Relaxed structures: ScNiSb

In ScNiSb, every Sc atom was replaced by Y, Tb, Er or Lu. Each began in the structure of ScNiSb, and the atoms and the lattice relaxed within its symmetry.

TbNiSb (F-43m), spin-polarized, relaxed in PBE (VASP):
{"group": "F-43m", "cell": {"a": 6.387}, "sites": [["Ni", "4c", 0.25, 0.25, 0.25], ["Sb", "4a", 0, 0, 0], ["Tb", "4b", 0, 0, 0.5]]}

ErNiSb (F-43m), spin-polarized, relaxed in PBE (VASP):
{"group": "F-43m", "cell": {"a": 6.363}, "sites": [["Er", "4b", 0, 0, 0.5], ["Ni", "4c", 0.25, 0.25, 0.25], ["Sb", "4a", 0, 0, 0]]}

TbNiSb (F-43m), held on the lattice of ScNiSb, spin-polarized, relaxed in PBE (VASP):
{"group": "F-43m", "cell": {"a": 6.12}, "sites": [["Ni", "4c", 0.25, 0.25, 0.25], ["Sb", "4a", 0, 0, 0], ["Tb", "4b", 0, 0, 0.5]]}
